Relaxed structures: RuSi

Biaxial strain was applied to RuSi in the (001) plane. Positive strain is tensile. The atoms and the rest of the lattice relaxed, so that the only stress is the imposed one.

RuSi (P213), relaxed in WC (GPAW):
{"group": "P2_13", "cell": {"a": 4.705}, "sites": [["Ru", "4a", 0.1192, 0.1192, 0.1192], ["Si", "4a", 0.0879, 0.5879, 0.9121]]}

RuSi (P213), +0.75% biaxial strain in the (001) plane, relaxed in HSE06 (VASP):
{"group": "P2_12_12_1", "cell": {"a": 4.648, "b": 4.72, "c": 4.72}, "sites": [["Ru", "4a", 0.1214, 0.1208, 0.1234], ["Si", "4a", 0.0893, 0.5856, 0.913]]}

RuSi (P213), +0.75% biaxial strain in the (001) plane, relaxed in r2SCAN (VASP):
{"group": "P2_12_12_1", "cell": {"a": 4.672, "b": 4.744, "c": 4.744}, "sites": [["Ru", "4a", 0.1208, 0.1201, 0.1227], ["Si", "4a", 0.0895, 0.5857, 0.9133]]}

RuSi (P213), +1.5% biaxial strain in the (001) plane, relaxed in HSE06 (VASP):
{"group": "P2_12_12_1", "cell": {"a": 4.615, "b": 4.755, "c": 4.755}, "sites": [["Ru", "4a", 0.1215, 0.1206, 0.1255], ["Si", "4a", 0.0909, 0.5838, 0.9136]]}

RuSi (P213), +1.5% biaxial strain in the (001) plane, relaxed in r2SCAN (VASP):
{"group": "P2_12_12_1", "cell": {"a": 4.638, "b": 4.779, "c": 4.779}, "sites": [["Ru", "4a", 0.121, 0.1199, 0.1248], ["Si", "4a", 0.0913, 0.584, 0.9141]]}

RuSi (P213), +2.25% biaxial strain in the (001) plane, relaxed in HSE06 (VASP):
{"group": "P2_12_12_1", "cell": {"a": 4.585, "b": 4.79, "c": 4.79}, "sites": [["Ru", "4a", 0.1215, 0.1204, 0.1275], ["Si", "4a", 0.0923, 0.5822, 0.9141]]}

RuSi (P213), +2.25% biaxial strain in the (001) plane, relaxed in PBEsol (Quantum ESPRESSO):
{"group": "P2_12_12_1", "cell": {"a": 4.587, "b": 4.794, "c": 4.794}, "sites": [["Ru", "4a", 0.1195, 0.1184, 0.1251], ["Si", "4a", 0.0929, 0.5837, 0.914]]}

RuSi (P213), +2.25% biaxial strain in the (001) plane, relaxed in r2SCAN (VASP):
{"group": "P2_12_12_1", "cell": {"a": 4.607, "b": 4.814, "c": 4.814}, "sites": [["Ru", "4a", 0.1212, 0.1199, 0.1268], ["Si", "4a", 0.0928, 0.5824, 0.9149]]}

RuSi (P213), +2.25% biaxial strain in the (001) plane, relaxed in WC (GPAW):
{"group": "P2_12_12_1", "cell": {"a": 4.599, "b": 4.811, "c": 4.811}, "sites": [["Ru", "4a", 0.1196, 0.1184, 0.1254], ["Si", "4a", 0.093, 0.5831, 0.9144]]}

RuSi (P213), +2.25% biaxial strain in the (001) plane, other dimensions held, relaxed in HSE06 (VASP):
{"group": "P2_12_12_1", "cell": {"a": 4.684, "b": 4.79, "c": 4.79}, "sites": [["Ru", "4a", 0.1242, 0.1235, 0.1273], ["Si", "4a", 0.089, 0.583, 0.9145]]}

RuSi (P213), +2.25% biaxial strain in the (001) plane, other dimensions held, relaxed in PBEsol (Quantum ESPRESSO):
{"group": "P2_12_12_1", "cell": {"a": 4.688, "b": 4.794, "c": 4.794}, "sites": [["Ru", "4a", 0.1221, 0.1214, 0.1251], ["Si", "4a", 0.0898, 0.5841, 0.9141]]}

RuSi (P213), +2.25% biaxial strain in the (001) plane, other dimensions held, relaxed in r2SCAN (VASP):
{"group": "P2_12_12_1", "cell": {"a": 4.708, "b": 4.814, "c": 4.814}, "sites": [["Ru", "4a", 0.124, 0.1233, 0.127], ["Si", "4a", 0.0891, 0.583, 0.9151]]}
